Relaxed structures: Cd6S3Se2Te

One point defect at a time was put into Cd6S3Se2Te: Se-on-S antisite (site 2 of 3); Cd vacancy (site 1 of 6). The perfect cell has 36 atoms. Its lattice was held, and the atoms relaxed.

A neutral Se-on-S antisite (site 2 of 3) in Cd6S3Se2Te (P3m1), 36-atom cell, relaxed in PBE (VASP):
{"group": "P31m", "cell": {"a": 7.511, "c": 21.305}, "sites": [["Cd", "1a", 0, 0, 0.3231], ["Cd", "1a", 0, 0, 0.6749], ["Cd", "1a", 0, 0, 0.9967], ["Cd", "2b", "1/3", "2/3", 0.3203], ["Cd", "2b", "1/3", "2/3", 0.6717], ["Cd", "2b", "1/3", "2/3", 0.9976], ["Cd", "3c", 0, 0.3318, 0.1528], ["Cd", "3c", 0, 0.3343, 0.8419], ["Cd", "3c", 0, 0.3441, 0.5128], ["S", "1a", 0, 0, 0.876], ["S", "2b", "1/3", "2/3", 0.5505], ["S", "2b", "1/3", "2/3", 0.8769], ["S", "3c", 0, 0.3328, 0.0324], ["Se", "1a", 0, 0, 0.1977], ["Se", "1a", 0, 0, 0.5494], ["Se", "2b", "1/3", "2/3", 0.1956], ["Se", "3c", 0, 0.3353, 0.7157], ["Te", "3c", 0, 0.3358, 0.3784]]}

A neutral Cd vacancy (site 1 of 6) in Cd6S3Se2Te (P3m1), 36-atom cell, spin-polarized, relaxed in PBE (VASP):
{"group": "P31m", "cell": {"a": 7.511, "c": 21.305}, "sites": [["Cd", "1a", 0, 0, 0.1493], ["Cd", "1a", 0, 0, 0.5175], ["Cd", "2b", "1/3", "2/3", 0.15], ["Cd", "2b", "1/3", "2/3", 0.5207], ["Cd", "2b", "1/3", "2/3", 0.8415], ["Cd", "3c", 0, 0.665, 0.3203], ["Cd", "3c", 0, 0.6666, 0.991], ["Cd", "3c", 0, 0.682, 0.6755], ["S", "1a", 0, 0, 0.0305], ["S", "2b", "1/3", "2/3", 0.0313], ["S", "3c", 0, 0.6558, 0.8729], ["S", "3c", 0, 0.6686, 0.5515], ["Se", "1a", 0, 0, 0.7269], ["Se", "2b", "1/3", "2/3", 0.7123], ["Se", "3c", 0, 0.6669, 0.1966], ["Te", "1a", 0, 0, 0.3802], ["Te", "2b", "1/3", "2/3", 0.3819]]}
